Relaxed structures: PdNi3Si4

Biaxial strain was applied to PdNi3Si4 in the (001) plane. Positive strain is tensile. Indices refer to the conventional cell of the ordered crystal (Pm). The atoms and the rest of the lattice relaxed, so that the only stress is the imposed one.

PdNi3Si4 (Pm), -3% biaxial strain in the (001) plane, relaxed in PBEsol (VASP):
{"group": "Pm", "cell": {"a": 5.091, "b": 3.25, "c": 5.878, "beta": 90.36}, "sites": [["Ni", "1a", 0.0064, 0, 0.194], ["Ni", "1a", 0.5131, 0, 0.3097], ["Ni", "1b", 0.4945, 0.5, 0.6856], ["Pd", "1b", 0.9941, 0.5, 0.8122], ["Si", "1a", 0.1912, 0, 0.5612], ["Si", "1a", 0.6618, 0, 0.9323], ["Si", "1b", 0.3234, 0.5, 0.0915], ["Si", "1b", 0.8155, 0.5, 0.4135]]}

PdNi3Si4 (Pm), -1.5% biaxial strain in the (001) plane, relaxed in PBEsol (VASP):
{"group": "Pm", "cell": {"a": 5.17, "b": 3.3, "c": 5.784, "beta": 90.31}, "sites": [["Ni", "1a", 0.0062, 0, 0.1938], ["Ni", "1a", 0.513, 0, 0.3107], ["Ni", "1b", 0.494, 0.5, 0.685], ["Pd", "1b", 0.9936, 0.5, 0.8135], ["Si", "1a", 0.1909, 0, 0.5642], ["Si", "1a", 0.6626, 0, 0.9291], ["Si", "1b", 0.3246, 0.5, 0.0932], ["Si", "1b", 0.8152, 0.5, 0.4106]]}

PdNi3Si4 (Pm), +1.5% biaxial strain in the (001) plane, relaxed in PBEsol (VASP):
{"group": "Pm", "cell": {"a": 5.327, "b": 3.401, "c": 5.617, "beta": 90.25}, "sites": [["Ni", "1a", 0.0046, 0, 0.1946], ["Ni", "1a", 0.5123, 0, 0.312], ["Ni", "1b", 0.4937, 0.5, 0.6839], ["Pd", "1b", 0.9934, 0.5, 0.8156], ["Si", "1a", 0.1914, 0, 0.5703], ["Si", "1a", 0.6641, 0, 0.9227], ["Si", "1b", 0.3273, 0.5, 0.096], ["Si", "1b", 0.8133, 0.5, 0.4048]]}

PdNi3Si4 (Pm), +3% biaxial strain in the (001) plane, relaxed in PBEsol (VASP):
{"group": "Pm", "cell": {"a": 5.406, "b": 3.451, "c": 5.526, "beta": 90.26}, "sites": [["Ni", "1a", 0.003, 0, 0.1958], ["Ni", "1a", 0.5118, 0, 0.3126], ["Ni", "1b", 0.4936, 0.5, 0.6827], ["Pd", "1b", 0.9935, 0.5, 0.8171], ["Si", "1a", 0.1925, 0, 0.5742], ["Si", "1a", 0.6644, 0, 0.919], ["Si", "1b", 0.3292, 0.5, 0.0975], ["Si", "1b", 0.8118, 0.5, 0.4011]]}

PdNi3Si4 (Pm), +3% biaxial strain in the (001) plane, other dimensions held, relaxed in PBEsol (VASP):
{"group": "Pm", "cell": {"a": 5.406, "b": 3.451, "c": 5.699, "beta": 90.27}, "sites": [["Ni", "1a", 0.002, 0, 0.1969], ["Ni", "1a", 0.5098, 0, 0.3096], ["Ni", "1b", 0.4956, 0.5, 0.6856], ["Pd", "1b", 0.9954, 0.5, 0.8142], ["Si", "1a", 0.1931, 0, 0.5703], ["Si", "1a", 0.6669, 0, 0.9233], ["Si", "1b", 0.3261, 0.5, 0.0945], ["Si", "1b", 0.811, 0.5, 0.4056]]}
